Computed properties of Co3PdGeSi3 (R3)

This crystal was built from Co3PtGeSi3 (R3; itself made from CoSi by substitution) by replacing Pt by Pd.

PBE: plane-wave DFT (our DFT code), gave the structure
MACE-MPA-0: machine-learned potential, relaxed for itself

Computing times, on virtual CPUs of a shared Intel Xeon (Granite Rapids) server
Method | k-points | One run
PBE (our DFT code) | 8×8×8 | 2.8 min on 1 CPU
r2SCAN (VASP) | 8×8×8 | not given
MACE-MPA-0 | n/a | under 1 s on 1 CPU
One run is the wall time to compute the 8-atom cell from scratch, at fixed geometry with those k-points, plus any analysis of its bands, orbitals and charges, which differs between methods.

The density of states is a broadened average over interpolated bands, and can be 20% or more from the value at the Fermi level itself. The properties listed below are for a state with no moment on Co.

The crystal is trigonal (R3). Its primitive cell in JSON:
{"lattice_angstrom": [[-3.2244, -1.8616, -2.6956], [0.0, 3.7232, -2.6956], [3.2244, -1.8616, -2.6956]], "species": ["Si", "Si", "Si", "Co", "Co", "Co", "Ge", "Pd"], "fractional": [[0.8339, 0.346, 0.6401], [0.6401, 0.8339, 0.346], [0.346, 0.6401, 0.8339], [0.1437, 0.646, 0.3666], [0.3666, 0.1437, 0.646], [0.646, 0.3666, 0.1437], [0.1676, 0.1676, 0.1676], [0.8562, 0.8562, 0.8562]]}

At 0 K, MACE-MPA-0 finds no imaginary vibration in a supercell of 64 atoms.

Property | PBE | MACE-MPA-0
Formation energy (eV/atom) | −0.393 | −0.422
Volume per atom (Å³) | 12.14 | 11.93
Bulk modulus (GPa) | n/a | 198
Density of states at E_F (states/eV per atom) | 0.44 | n/a

It has no band gap in PBE, and the states at the Fermi level are mainly Co d.